Relaxed structures: Au

Biaxial strain was applied to pure Au in the (11-20) plane. Positive strain is tensile. The atoms and the rest of the lattice relaxed, so that the only stress is the imposed one.

Au (P63/mmc), -0.5% biaxial strain in the (11-20) plane, relaxed in PBE (VASP):
{"group": "Cmcm", "cell": {"a": 2.952, "b": 5.035, "c": 4.849}, "sites": [["Au", "4c", 0, 0.3321, 0.75]]}

Au (P63/mmc), +0.5% biaxial strain in the (11-20) plane, relaxed in PBE (VASP):
{"group": "Cmcm", "cell": {"a": 2.889, "b": 5.085, "c": 4.898}, "sites": [["Au", "4c", 0, 0.334, 0.25]]}

Au (P63/mmc), +1% biaxial strain in the (11-20) plane, relaxed in PBE (VASP):
{"group": "Cmcm", "cell": {"a": 2.862, "b": 5.111, "c": 4.922}, "sites": [["Au", "4c", 0, 0.3345, 0.25]]}

Au (P63/mmc), +1% biaxial strain in the (11-20) plane, other dimensions held, relaxed in PBE (VASP):
{"group": "Cmcm", "cell": {"a": 2.921, "b": 5.111, "c": 4.922}, "sites": [["Au", "4c", 0, 0.3337, 0.25]]}
